Relaxed structures: Cr3Pt

The crystal structure of Cr3Pt was changed from P63/mmc to P42/mmc or Pm-3n. The composition was held, and the atoms and the lattice relaxed within each structure's symmetry.

Cr3Pt (P63/mmc), unstable to distortion according to a learned potential, relaxed in PBEsol (Quantum ESPRESSO):
{"group": "P6_3/mmc", "cell": {"a": 5.29, "c": 4.061}, "sites": [["Cr", "6h", 0.1522, 0.3043, 0.75], ["Pt", "2c", "1/3", "2/3", 0.25]]}

Cr3Pt (P63/mmc), unstable to distortion according to a learned potential, relaxed in rVV10 (VASP):
{"group": "P6_3/mmc", "cell": {"a": 5.425, "c": 4.096}, "sites": [["Cr", "6h", 0.1501, 0.3002, 0.75], ["Pt", "2c", "1/3", "2/3", 0.25]]}

Cr3Pt (P63/mmc), unstable to distortion according to a learned potential, relaxed in revTPSS (VASP):
{"group": "P6_3/mmc", "cell": {"a": 5.297, "c": 4.048}, "sites": [["Cr", "6h", 0.1514, 0.3027, 0.75], ["Pt", "2c", "1/3", "2/3", 0.25]]}

Cr3Pt (Pm-3n), started as P42/mmc, relaxed in rVV10 (VASP):
{"group": "Pm-3n", "cell": {"a": 4.696}, "sites": [["Cr", "6c", 0, 0.5, 0.25], ["Pt", "2a", 0, 0, 0]]}

Cr3Pt (Pm-3n), started as P42/mmc, relaxed in revTPSS (VASP):
{"group": "Pm-3n", "cell": {"a": 4.61}, "sites": [["Cr", "6c", 0, 0.5, 0.25], ["Pt", "2a", 0, 0, 0]]}
